Relaxed structures from a DFT study of F on O's site in TiO2 (P42/mnm)

They can include metastable forms and reference structures, such as a clean host or a free molecule. Learned potentials proposed many of the starting structures, and made any amorphous part.

A periodic cell (FO51Ti26, charge +1), relaxed in r2SCAN:
78
Lattice="9.1927 0 -2.9531 0 4.5963 -8.8593 4.5963 9.1927 0" pbc="T T T"
O 8.298 5.501 -10.351
Ti 6.892 6.915 -10.346
O 10.096 8.275 -10.342
O 8.298 10.088 -10.336
Ti 11.443 11.448 -10.281
O 10.087 12.89 -10.338
Ti 4.612 4.636 -8.859
Ti 9.218 4.641 -8.874
F 1.384 5.979 -8.861
O 5.995 5.996 -8.865
O 10.602 6.008 -8.864
O 3.183 7.782 -8.861
O 7.794 7.792 -8.862
Ti 4.588 9.203 -8.854
Ti 9.158 9.161 -8.855
O 5.993 10.596 -8.862
O 7.802 12.389 -8.868
O 12.387 12.39 -8.866
O 10.588 10.585 -8.848
O 0.905 3.71 -7.393
O 5.497 3.702 -7.382
O 3.687 5.505 -7.39
O 8.293 5.496 -7.385
Ti 6.871 6.89 -7.376
O 5.492 8.295 -7.385
O 10.091 8.291 -7.383
O 3.689 10.09 -7.382
O 8.291 10.093 -7.386
O 12.899 10.098 -7.376
Ti 6.913 11.526 -7.433
Ti 11.518 11.512 -7.387
Ti 11.479 6.887 -7.319
Ti 2.39 6.973 -7.282
O 3.198 3.2 -5.916
O 7.797 3.195 -5.903
Ti 4.595 4.573 -5.899
Ti 9.147 4.561 -5.916
O 5.996 6 -5.907
O 10.587 5.986 -5.905
O 3.213 7.808 -5.891
O 7.795 7.795 -5.913
Ti 4.64 9.237 -5.887
Ti 9.202 9.225 -5.913
O 5.994 10.597 -5.918
O 10.593 10.59 -5.907
Ti 2.272 2.289 -4.475
Ti 6.933 6.905 -4.461
Ti 6.876 2.263 -4.416
O 0.902 3.699 -4.44
O 5.498 3.697 -4.434
O 10.095 3.682 -4.429
O 3.699 5.499 -4.43
O 8.296 5.491 -4.434
Ti 11.45 6.858 -4.429
O 5.505 8.3 -4.429
O 10.087 8.286 -4.428
O 8.292 10.095 -4.433
O 12.898 10.095 -4.422
O 1.412 1.411 -2.954
O 5.991 1.396 -2.951
O 3.21 3.207 -2.97
O 7.787 3.198 -2.959
Ti 9.206 4.56 -2.956
Ti 4.656 4.66 -2.959
O 6 5.999 -2.955
O 7.796 7.794 -2.955
O 12.375 7.78 -2.955
Ti 13.673 9.08 -2.952
Ti 9.189 9.171 -2.958
O 10.585 5.983 -2.95
O 3.197 7.791 -2.943
Ti 4.628 9.193 -2.937
Ti 2.389 2.377 -1.577
O 3.685 0.904 -1.472
O 5.491 3.696 -1.476
O 3.691 5.493 -1.478
Ti 6.919 6.888 -1.486
O 5.504 8.298 -1.467

A periodic cell (FO127Ti64, charge +1), relaxed in r2SCAN:
192
Lattice="-9.1927 -9.1927 0 9.1927 -9.1927 0 0 -9.1927 11.8124" pbc="T T T"
O -1.396 -15.182 0
O -3.192 -12.387 -0.001
O 1.406 -12.392 0
O -5.987 -10.592 0
O -1.393 -10.588 0
O 3.204 -10.592 0
Ti 0.003 -9.191 -0.001
Ti 4.599 -9.192 0
F -7.804 -7.806 0.001
O -3.198 -7.789 -0.001
O 1.402 -7.792 -0.001
O 6.004 -7.798 0
O -6.003 -6.006 -0.001
O -1.397 -5.991 0
O 3.202 -5.993 0
Ti -4.588 -4.59 -0.001
O 1.397 -3.19 -0.001
Ti -0.103 -0.103 0.001
O -0.881 -17.478 1.463
Ti -2.297 -16.081 1.476
O -3.691 -14.686 1.475
O 0.914 -14.702 1.469
O -5.492 -12.887 1.475
O -0.891 -12.89 1.475
O 3.701 -12.892 1.48
Ti -6.886 -11.487 1.474
Ti -2.289 -11.488 1.471
Ti 2.3 -11.488 1.476
Ti 6.878 -11.511 1.506
O -8.283 -10.075 1.463
O -3.695 -10.085 1.475
O 0.904 -10.09 1.476
O 5.503 -10.098 1.475
O -5.508 -8.281 1.469
O -0.896 -8.291 1.476
O 3.703 -8.292 1.475
Ti -2.291 -6.891 1.479
Ti 2.3 -6.894 1.468
O -3.697 -5.494 1.48
O 0.903 -5.492 1.474
O -0.903 -3.692 1.474
Ti 2.39 -16.002 1.573
Ti 0.025 -18.362 2.947
O -3.188 -16.988 2.95
O 1.417 -16.97 2.946
Ti -4.59 -13.783 2.949
O -3.194 -12.388 2.947
O 7.803 -10.586 2.945
O 1.403 -7.791 2.95
O 3.205 -5.99 2.945
O -1.391 -15.187 2.951
O 3.214 -15.174 2.976
Ti 0.002 -13.785 2.953
Ti 4.636 -13.751 2.963
O -7.795 -12.383 2.95
O 1.406 -12.394 2.953
O 6.004 -12.384 2.964
O -5.992 -10.586 2.951
O -1.396 -10.59 2.952
O 3.205 -10.59 2.953
Ti -4.591 -9.194 2.954
Ti 0.003 -9.192 2.952
Ti 4.601 -9.191 2.952
O -3.2 -7.788 2.952
O -1.395 -5.99 2.953
Ti 0.007 -4.593 2.95
O 0.908 -19.275 4.427
O -0.888 -17.48 4.427
O 3.696 -17.481 4.431
Ti -2.293 -16.085 4.429
O -3.691 -14.685 4.426
O 0.906 -14.691 4.431
O 5.502 -14.682 4.43
O -5.491 -12.886 4.426
O -0.896 -12.888 4.425
O 3.705 -12.885 4.431
O 8.299 -12.882 4.43
Ti -6.892 -11.488 4.428
Ti -2.304 -11.498 4.414
Ti 2.301 -11.485 4.43
O -3.694 -10.09 4.424
O 0.904 -10.089 4.429
O 5.507 -10.089 4.43
O -0.895 -8.29 4.429
O 3.703 -8.289 4.426
Ti -2.292 -6.894 4.431
Ti 2.312 -6.881 4.398
O 0.906 -5.492 4.426
Ti 2.278 -16.109 4.49
Ti 6.928 -11.462 4.453
O -1.389 -19.778 5.917
Ti -4.592 -18.383 5.903
Ti -0.001 -18.389 5.908
O -3.193 -16.985 5.905
O 1.402 -16.986 5.922
O -5.992 -15.186 5.901
O -1.393 -15.185 5.906
O 3.202 -15.186 5.911
Ti -9.188 -13.786 5.904
Ti -4.588 -13.783 5.9
Ti 0.004 -13.786 5.905
Ti 4.606 -13.782 5.909
O -7.791 -12.387 5.905
O -3.19 -12.383 5.906
O 1.402 -12.387 5.906
O 6.004 -12.384 5.905
O -5.99 -10.588 5.906
O -1.391 -10.585 5.895
O 3.203 -10.588 5.906
Ti -4.592 -9.19 5.906
Ti -0.003 -9.195 5.904
O -3.193 -7.792 5.906
O 1.401 -7.792 5.89
O -1.393 -5.992 5.906
Ti -6.917 -16.109 7.323
O -0.895 -22.082 7.387
Ti -2.302 -20.691 7.397
Ti 2.302 -20.679 7.382
O -3.693 -19.283 7.386
O 0.905 -19.282 7.382
O -5.496 -17.481 7.38
O -0.895 -17.483 7.382
O 3.703 -17.482 7.384
Ti -2.292 -16.087 7.382
Ti 2.314 -16.075 7.415
Ti 6.901 -16.087 7.384
O -8.286 -14.691 7.38
O -3.692 -14.683 7.38
O 0.907 -14.684 7.384
O 5.502 -14.686 7.384
O -5.489 -12.887 7.38
O -0.895 -12.881 7.381
O 3.701 -12.887 7.384
Ti -2.269 -11.461 7.357
Ti 2.302 -11.489 7.384
O -3.687 -10.088 7.381
O 0.907 -10.083 7.384
O -0.888 -8.288 7.384
O -5.98 -15.176 8.837
Ti -4.559 -13.754 8.847
O -3.191 -12.384 8.846
Ti 0.002 -22.978 8.858
O -3.193 -21.581 8.864
O 1.406 -21.587 8.859
O -1.395 -19.783 8.86
O 3.205 -19.783 8.858
Ti -4.59 -18.387 8.855
Ti 0.002 -18.385 8.859
Ti 4.6 -18.383 8.859
O -7.777 -16.971 8.865
O -3.2 -16.981 8.86
O 1.403 -16.984 8.862
O 6.004 -16.988 8.862
O -1.395 -15.183 8.859
O 3.206 -15.183 8.867
O 7.802 -15.187 8.861
Ti 0.007 -13.784 8.857
Ti 4.605 -13.785 8.86
O 1.398 -12.383 8.861
O -1.391 -10.585 8.865
O 3.201 -10.586 8.86
Ti 0.022 -9.177 8.865
Ti -6.806 -16.007 10.238
O 0.913 -23.896 10.342
O -0.89 -22.082 10.335
O 3.7 -22.085 10.331
Ti -2.289 -20.68 10.341
Ti 2.301 -20.681 10.336
O -3.695 -19.278 10.335
O 0.904 -19.284 10.335
O 5.502 -19.29 10.336
O -5.508 -17.475 10.341
O -0.896 -17.483 10.336
O 3.703 -17.484 10.336
O 8.312 -17.478 10.349
Ti -2.291 -16.083 10.334
Ti 2.301 -16.087 10.344
Ti 6.898 -16.083 10.336
O -3.698 -14.687 10.331
O 0.904 -14.684 10.335
O 5.501 -14.687 10.336
O -0.904 -12.884 10.335
O 3.701 -12.886 10.336
Ti -2.319 -11.512 10.306
Ti 2.309 -11.488 10.339
O 0.91 -10.075 10.348
Ti -4.591 -22.978 11.81
Ti 0.01 -22.99 11.811
Ti -4.59 -18.376 11.811
Ti 0.004 -13.787 11.809
O -3.198 -12.393 11.811
O -1.409 -10.604 11.811

A periodic cell (FO51Ti26, charge +1), relaxed in HSE06:
78
Lattice="9.1927 0 -2.9531 0 4.5963 -8.8593 4.5963 9.1927 0" pbc="T T T"
O 8.302 5.485 -10.35
Ti 6.891 6.915 -10.346
O 10.092 8.282 -10.343
O 8.302 10.081 -10.335
Ti 11.441 11.448 -10.276
O 10.077 12.896 -10.338
Ti 4.613 4.639 -8.859
Ti 9.225 4.644 -8.875
F 1.383 5.979 -8.861
O 6 6.003 -8.861
O 10.612 6.015 -8.866
O 3.179 7.776 -8.861
O 7.789 7.784 -8.864
Ti 4.592 9.202 -8.851
Ti 9.159 9.156 -8.855
O 6.002 10.604 -8.862
O 10.594 10.59 -8.852
O 7.792 12.383 -8.865
O 12.377 12.379 -8.865
O 0.894 3.709 -7.397
O 5.488 3.711 -7.381
O 3.693 5.503 -7.39
O 8.304 5.487 -7.388
Ti 6.872 6.891 -7.373
O 5.49 8.302 -7.383
O 10.085 8.296 -7.381
O 3.699 10.083 -7.383
O 8.301 10.084 -7.387
O 12.906 10.094 -7.38
Ti 6.912 11.525 -7.433
Ti 11.514 11.513 -7.391
Ti 11.479 6.888 -7.315
Ti 2.394 6.975 -7.282
O 3.191 3.194 -5.914
O 7.79 3.189 -5.909
Ti 4.592 4.572 -5.899
Ti 9.146 4.558 -5.919
O 6.004 6.006 -5.908
O 10.595 5.993 -5.905
O 3.203 7.799 -5.899
O 7.788 7.787 -5.91
Ti 4.641 9.241 -5.887
Ti 9.206 9.227 -5.91
O 6.002 10.602 -5.915
O 10.599 10.598 -5.903
Ti 2.273 2.287 -4.476
Ti 6.932 6.904 -4.464
Ti 6.878 2.266 -4.416
O 0.896 3.702 -4.442
O 5.491 3.709 -4.433
O 10.09 3.688 -4.429
O 3.709 5.496 -4.427
O 8.302 5.483 -4.437
Ti 11.447 6.854 -4.43
O 5.497 8.309 -4.428
O 10.081 8.293 -4.424
O 8.298 10.089 -4.436
O 12.897 10.082 -4.421
O 1.421 1.421 -2.952
O 5.999 1.404 -2.955
O 3.202 3.202 -2.964
O 7.783 3.19 -2.955
Ti 9.206 4.563 -2.958
Ti 4.66 4.668 -2.957
O 6.007 6.006 -2.952
O 10.59 5.992 -2.95
O 7.791 7.787 -2.956
O 12.368 7.772 -2.954
Ti 13.656 9.063 -2.953
Ti 9.186 9.172 -2.957
O 3.187 7.783 -2.945
Ti 4.627 9.197 -2.938
Ti 2.394 2.383 -1.581
O 3.695 0.905 -1.472
O 5.491 3.706 -1.477
O 3.7 5.488 -1.475
Ti 6.922 6.888 -1.484
O 5.489 8.303 -1.47

A periodic cell (FO51Ti26, net moment 1 μB), relaxed in HSE06:
78
Lattice="9.1927 0 -2.9531 0 4.5963 -8.8593 4.5963 9.1927 0" pbc="T T T"
O 8.27 5.527 -10.269
Ti 6.906 6.908 -10.346
O 10.092 8.273 -10.344
O 8.31 10.072 -10.338
Ti 11.464 11.456 -10.295
O 10.081 12.901 -10.333
Ti 4.614 4.642 -8.859
Ti 9.218 4.64 -8.925
F 1.38 5.967 -8.859
O 5.985 6.014 -8.854
O 10.618 6.015 -8.861
O 3.18 7.775 -8.857
O 7.78 7.797 -8.858
Ti 9.166 9.165 -8.862
O 6.004 10.61 -8.864
O 10.593 10.594 -8.858
O 7.79 12.384 -8.867
O 12.369 12.379 -8.866
Ti 4.602 9.198 -8.835
O 5.481 3.715 -7.387
O 3.685 5.497 -7.39
O 8.301 5.494 -7.369
Ti 6.878 6.889 -7.381
O 5.49 8.303 -7.391
O 10.09 8.292 -7.381
O 3.698 10.088 -7.388
O 8.306 10.074 -7.389
O 12.902 10.101 -7.407
Ti 6.907 11.539 -7.427
Ti 11.513 11.499 -7.391
O 0.932 3.677 -7.315
Ti 11.465 6.874 -7.31
Ti 2.394 6.988 -7.272
O 3.207 3.182 -5.904
O 7.773 3.202 -5.919
Ti 4.591 4.567 -5.895
Ti 9.138 4.565 -5.945
O 6.005 6.009 -5.911
O 10.593 5.994 -5.899
O 3.207 7.801 -5.895
O 7.788 7.784 -5.911
Ti 4.644 9.237 -5.857
Ti 9.199 9.23 -5.913
O 6.017 10.587 -5.908
O 10.584 10.607 -5.913
Ti 2.252 2.29 -4.47
Ti 6.922 6.913 -4.465
O 12.877 10.127 -4.499
Ti 6.883 2.261 -4.424
O 0.9 3.693 -4.413
O 5.487 3.719 -4.432
O 10.091 3.678 -4.421
O 3.705 5.499 -4.427
O 8.302 5.477 -4.431
Ti 11.466 6.863 -4.406
O 5.501 8.3 -4.45
O 10.086 8.298 -4.428
O 8.304 10.082 -4.43
O 1.43 1.42 -2.951
O 6.005 1.404 -2.955
O 3.208 3.202 -2.964
O 7.78 3.184 -2.956
Ti 9.201 4.572 -2.977
O 6.018 5.997 -2.959
O 10.584 5.985 -2.952
O 7.81 7.775 -2.966
O 12.357 7.766 -2.951
Ti 13.694 9.096 -2.958
Ti 9.191 9.17 -2.959
Ti 4.665 4.67 -2.947
O 3.184 7.783 -2.945
Ti 4.608 9.183 -2.885
Ti 2.393 2.394 -1.585
O 3.691 0.899 -1.474
O 5.482 3.714 -1.476
O 3.697 5.495 -1.476
Ti 6.919 6.897 -1.488
O 5.538 8.276 -1.545

A periodic cell (FO51Ti26, charge +1), relaxed in DD-RSH-CAM:
78
Lattice="9.1927 0 -2.9531 0 4.5963 -8.8593 4.5963 9.1927 0" pbc="T T T"
O 8.305 5.479 -10.351
Ti 6.891 6.913 -10.347
O 10.091 8.286 -10.343
O 8.305 10.077 -10.335
Ti 11.444 11.45 -10.28
O 10.073 12.899 -10.338
Ti 4.614 4.637 -8.858
Ti 9.224 4.639 -8.876
F 1.388 5.983 -8.861
O 6.003 6.007 -8.861
O 10.615 6.017 -8.867
O 3.174 7.772 -8.86
O 7.788 7.781 -8.866
Ti 4.595 9.202 -8.851
Ti 9.161 9.157 -8.855
O 6.005 10.606 -8.862
O 10.598 10.593 -8.854
O 7.788 12.381 -8.863
O 12.372 12.374 -8.864
O 0.889 3.71 -7.4
O 5.484 3.716 -7.38
O 3.696 5.502 -7.39
O 8.308 5.482 -7.389
Ti 6.876 6.893 -7.374
O 5.488 8.305 -7.383
O 10.082 8.299 -7.381
O 3.702 10.08 -7.383
O 8.306 10.08 -7.387
O 12.911 10.091 -7.381
Ti 6.912 11.521 -7.431
Ti 11.511 11.51 -7.39
Ti 11.48 6.888 -7.319
Ti 2.39 6.973 -7.284
O 3.188 3.191 -5.916
O 7.787 3.186 -5.91
Ti 4.593 4.575 -5.899
Ti 9.148 4.559 -5.919
O 6.009 6.01 -5.909
O 10.599 5.998 -5.906
O 3.199 7.795 -5.902
O 7.784 7.783 -5.908
Ti 4.641 9.24 -5.889
Ti 9.206 9.224 -5.909
O 6.005 10.605 -5.912
O 10.602 10.602 -5.9
Ti 2.276 2.289 -4.473
Ti 6.929 6.903 -4.461
Ti 6.881 2.271 -4.415
O 0.893 3.705 -4.442
O 5.487 3.714 -4.432
O 10.088 3.691 -4.428
O 3.713 5.494 -4.425
O 8.306 5.48 -4.438
Ti 11.45 6.857 -4.431
O 5.493 8.315 -4.428
O 10.078 8.296 -4.423
O 8.301 10.086 -4.437
O 12.898 10.078 -4.418
O 1.424 1.424 -2.952
O 6.003 1.408 -2.956
O 3.196 3.198 -2.96
O 7.782 3.188 -2.953
Ti 9.205 4.567 -2.957
Ti 4.658 4.667 -2.956
O 10.595 5.995 -2.951
O 7.787 7.784 -2.955
O 12.364 7.769 -2.955
Ti 13.654 9.061 -2.954
Ti 9.186 9.174 -2.958
O 6.01 6.009 -2.95
O 3.183 7.779 -2.947
Ti 4.623 9.199 -2.939
Ti 2.391 2.381 -1.578
O 3.698 0.905 -1.472
O 5.49 3.71 -1.477
O 3.704 5.485 -1.474
Ti 6.921 6.889 -1.481
O 5.483 8.307 -1.469

A periodic cell (FO51Ti26, net moment 1 μB), relaxed in DD-RSH-CAM:
78
Lattice="9.1927 0 -2.9531 0 4.5963 -8.8593 4.5963 9.1927 0" pbc="T T T"
O 8.277 5.526 -10.254
Ti 6.914 6.896 -10.344
O 10.092 8.277 -10.34
O 8.309 10.068 -10.337
Ti 11.467 11.463 -10.298
O 10.071 12.902 -10.331
Ti 4.613 4.641 -8.857
Ti 9.217 4.637 -8.912
F 1.386 5.974 -8.861
O 10.62 6.021 -8.858
O 3.176 7.77 -8.858
O 7.777 7.795 -8.853
Ti 9.163 9.171 -8.859
O 6.005 10.614 -8.862
O 10.593 10.593 -8.86
O 7.781 12.386 -8.866
O 12.366 12.376 -8.865
O 5.986 6.018 -8.85
Ti 4.605 9.201 -8.843
O 5.477 3.718 -7.387
O 3.688 5.499 -7.387
O 8.304 5.49 -7.369
Ti 6.881 6.892 -7.376
O 5.485 8.308 -7.389
O 10.084 8.296 -7.38
O 3.7 10.08 -7.386
O 8.307 10.075 -7.387
O 12.905 10.097 -7.405
Ti 6.897 11.543 -7.421
Ti 11.508 11.498 -7.4
O 0.931 3.682 -7.301
Ti 11.464 6.874 -7.308
Ti 2.392 6.986 -7.272
O 3.205 3.181 -5.902
O 7.772 3.199 -5.923
Ti 4.591 4.568 -5.893
Ti 9.143 4.563 -5.94
O 6.006 6.009 -5.91
O 10.596 5.995 -5.898
O 3.201 7.796 -5.896
O 7.786 7.785 -5.909
Ti 4.641 9.238 -5.865
Ti 9.202 9.23 -5.914
O 6.018 10.59 -5.903
O 10.586 10.611 -5.917
Ti 2.261 2.292 -4.466
Ti 6.921 6.91 -4.466
O 12.877 10.121 -4.516
Ti 6.897 2.255 -4.427
O 0.898 3.697 -4.416
O 5.486 3.719 -4.433
O 10.09 3.681 -4.423
O 3.71 5.494 -4.426
O 8.305 5.471 -4.432
Ti 11.47 6.866 -4.41
O 5.498 8.304 -4.45
O 10.082 8.299 -4.429
O 8.308 10.081 -4.43
O 1.434 1.425 -2.954
O 6.011 1.405 -2.955
O 3.205 3.2 -2.961
O 7.783 3.178 -2.956
Ti 9.2 4.575 -2.968
Ti 4.668 4.664 -2.951
O 6.02 5.997 -2.963
O 10.586 5.985 -2.952
O 7.807 7.773 -2.968
O 12.343 7.751 -2.951
Ti 13.693 9.095 -2.955
Ti 9.193 9.171 -2.962
O 3.181 7.776 -2.949
Ti 4.61 9.184 -2.901
Ti 2.392 2.392 -1.586
O 5.531 8.277 -1.563
O 3.696 0.902 -1.475
O 5.484 3.717 -1.476
O 3.702 5.488 -1.478
Ti 6.908 6.908 -1.487
